Relaxed structures: Ge4SSe2Te

One point defect at a time was put into Ge4SSe2Te: S-on-Se antisite (site 1 of 2); Te-on-Se antisite (site 2 of 2). The perfect cell has 32 atoms. Its lattice was held, and the atoms relaxed.

A neutral S-on-Se antisite (site 1 of 2) in Ge4SSe2Te (Pm), 32-atom cell, relaxed in rev-vdW-DF2 (Quantum ESPRESSO):
32
Lattice="-0.081 0 -8.9161 -0.0405 -7.8302 -4.458 -11.039 0 4.4376" pbc="T T T"
S -1.687 -5.873 -11.226
Te -7.181 -5.873 -8.955
Se -3.87 -7.82 -8.931
Se -3.87 -3.926 -8.931
Ge -1.353 -3.906 -8.421
Ge -7.193 -3.916 -7.021
S -9.595 -7.827 -6.714
Se -1.606 -5.873 -6.717
S -9.595 -3.919 -6.714
Se -1.593 -1.948 -6.716
Ge -4.143 -5.873 -6.135
Ge -4.121 -1.961 -6.142
Ge -9.909 -5.873 -5.165
Ge -9.9 -1.961 -5.159
Te -7.172 -5.873 -4.49
Te -7.152 -1.959 -4.495
Se -3.858 -7.824 -4.431
Se -3.858 -3.921 -4.431
Ge -1.313 -0.009 -3.963
Ge -1.335 -7.759 -3.922
Ge -1.335 -3.987 -3.922
Ge -7.148 -3.914 -2.558
Ge -7.153 0.001 -2.563
Se -1.553 -1.967 -2.258
S -9.547 -3.913 -2.249
Ge -4.011 -5.873 -1.748
Ge -4.081 -1.954 -1.684
Ge -9.848 -5.873 -0.696
Ge -9.859 -1.954 -0.701
Te -7.111 -1.957 -0.037
Ge -7.108 -0.001 1.9
S -9.506 -0.002 2.209

A neutral Te-on-Se antisite (site 2 of 2) in Ge4SSe2Te (Pm), 32-atom cell, relaxed in rev-vdW-DF2 (Quantum ESPRESSO):
32
Lattice="-0.081 0 -8.9161 -0.0405 -7.8302 -4.458 -11.039 0 4.4376" pbc="T T T"
Se -1.649 -5.865 -11.204
Te -7.214 -5.864 -8.95
Se -3.869 -3.916 -8.906
Ge -1.336 -3.924 -8.43
Ge -7.19 -3.914 -7.014
Se -1.574 -5.862 -6.687
S -9.591 -3.917 -6.709
Se -1.608 -1.965 -6.746
Ge -4.148 -2.074 -6.235
Ge -4.127 -5.875 -6.132
Ge -9.901 -5.872 -5.162
Ge -9.915 -1.962 -5.156
Te -7.152 -5.876 -4.489
Te -7.174 -1.967 -4.492
Se -3.828 -3.914 -4.448
Te -3.923 0 -4.406
Ge -1.295 -3.906 -3.972
Ge -1.204 0 -3.897
Ge -7.149 -3.917 -2.556
Ge -7.167 0 -2.565
S -9.55 -3.914 -2.251
S -9.564 0 -2.252
Se -1.534 -1.969 -2.229
Ge -4.108 -5.756 -1.777
Ge -4.087 -1.955 -1.674
Ge -9.874 -5.868 -0.698
Ge -9.861 -1.958 -0.704
Te -7.111 -1.954 -0.031
Se -3.82 0 0.016
Ge -1.292 0 0.471
Ge -7.096 0 1.908
S -9.496 0 2.22
